Crystal record: Cs2LiMnH6 (P-3m1)

The starting structure is a calculated one, made by putting other elements into a structure from the Materials Project or the Crystallography Open Database and relaxing it with the learned potential PET-OMat.

Method
r2SCAN: meta-GGA DFT (VASP), gave the structure
PBEsol: plane-wave DFT (VASP), relaxed for itself

Computing times, on virtual CPUs of a shared AMD EPYC server
Method | k-points | One run
r2SCAN (VASP) | 5×5×5 | not given
PBEsol (VASP) | 5×5×5 | not given
rSCAN (VASP) | 5×5×5 | not given
TASK (VASP) | 5×5×5 | not given
HSE06 (Quantum ESPRESSO) | 3×3×3 | 13 min on 16 CPUs
One run is the wall time to compute the 10-atom cell from scratch, at fixed geometry with those k-points, plus any analysis of its bands, orbitals and charges, which differs between methods.

The formation energy's elemental references include antiferromagnetic fcc Mn. Bulk Cs2LiMnH6 was computed with parallel spins. At its relaxed geometry under PBEsol, the lower of two antiparallel starts ends within 15 meV per magnetic atom, so the true order is left open.

Structure
data_Cs2LiMnH6
_symmetry_space_group_name_H-M 'P-3m1'
_symmetry_Int_Tables_number 164
_cell_length_a 6.206
_cell_length_b 6.206
_cell_length_c 4.89
_cell_angle_alpha 90
_cell_angle_beta 90
_cell_angle_gamma 120
loop_
_atom_site_label
_atom_site_fract_x
_atom_site_fract_y
_atom_site_fract_z
H1 0.2498 0.1249 0.2968
Li1 0 0 0
Mn1 0 0 0.5
Cs1 0.3333 0.6667 0.234

Properties
Method | Formation energy (eV/atom) | Bulk modulus (GPa) | Shear modulus (GPa)
r2SCAN | −0.302 | n/a | n/a
PBEsol | −0.239 | 18 | 11

PBEsol+DMFT in the program w2dynamics has no result, as its self-consistent loop didn't settle.

Stability
At 0 K, PBEsol finds no imaginary vibration at the zone centre.